Crystal record: MgNb2Ir3 (P4/mmm)

The starting structure is a calculated one from the Alexandria database (agm003438751).

How was it computed?
r2SCAN: meta-GGA DFT (our DFT code), gave the structure
HSE06: hybrid DFT (our DFT code), relaxed for itself
PBEsol: plane-wave DFT (our DFT code), relaxed for itself
PET-OMat-S: machine-learned potential, relaxed for itself

Computing times, on virtual CPUs of a shared AMD EPYC server
Method | k-points | One run
r2SCAN (our DFT code) | 13×13×4 | 39 s on 1 CPU
r2SCAN (VASP) | 13×13×4 | not given
PBEsol (our DFT code) | 13×13×4 | 30 s on 1 CPU
r2SCAN+rVV10 (our DFT code) | 13×13×4 | 26 s on 1 CPU
mBEEF (VASP) | 13×13×4 | not given
HSE06 (our DFT code) | 11×11×3 | 33 s on 4 CPUs
HISS (our DFT code) | 11×11×3 | 36 s on 4 CPUs
PET-OMat-S | n/a | under 1 s on 1 CPU
PBEsol+DMFT (w2dynamics) | 14×14×4 | not given
One run is the wall time to compute the 6-atom cell from scratch, at fixed geometry with those k-points, plus any analysis of its bands, orbitals and charges, which differs between methods. DMFT's k-points and times are for primitive cells, which can have fewer atoms, and one run covers its bands and all the iterations of its loop.

HSE06 tends to make a metal's bands too wide and its moments too large, so a GGA is often nearer to measurement. The density of states is a broadened average over interpolated bands, and can be 20% or more from the value at the Fermi level itself.

Where are the atoms?
The crystal is tetragonal (P4/mmm). Its primitive cell in extended XYZ format, in Å:
6
Lattice="2.9516 0 0 0 2.9516 0 0 0 10.7723" pbc="T T T"
Mg 0 0 0
Nb 0 0 3.488
Nb 0 0 7.285
Ir 1.476 1.476 5.386
Ir 1.476 1.476 1.77
Ir 1.476 1.476 9.002

What is known of its stability?
At 0 K, r2SCAN finds no imaginary vibration at the zone centre.

What does the calculation predict?
Property | Method and value
Formation energy (eV/atom) | r2SCAN gives −0.548, HSE06 gives −0.604, PBEsol gives −0.471, PET-OMat-S gives −0.488
Volume per atom (Å³) | r2SCAN gives 15.64, HSE06 gives 15.45, PBEsol gives 15.40, PET-OMat-S gives 15.98
Bulk modulus (GPa) | HSE06 gives 214, PBEsol gives 208, PET-OMat-S gives 187
Density of states at E_F (states/eV per atom) | r2SCAN gives 0.75, HSE06 gives 0.60, PBEsol gives 0.79
Shear modulus (GPa) | HSE06 gives 61, PBEsol gives 91, PET-OMat-S gives 78
Debye temperature from elasticity (K) | HSE06 gives 280, PBEsol gives 340, PET-OMat-S gives 316

It has no band gap in r2SCAN, and the states at the Fermi level are mainly Nb d and Ir d. It has none in HSE06 or HISS either. Dynamical mean-field theory (PBEsol+DMFT in w2dynamics; U = 3 eV and J = 0.48 eV on Nb d) describes the paramagnet at 600 K. Such results depend on U and J. The paramagnet is a Fermi liquid. It has a mass enhancement of 1.1 and no large unscreened d moment.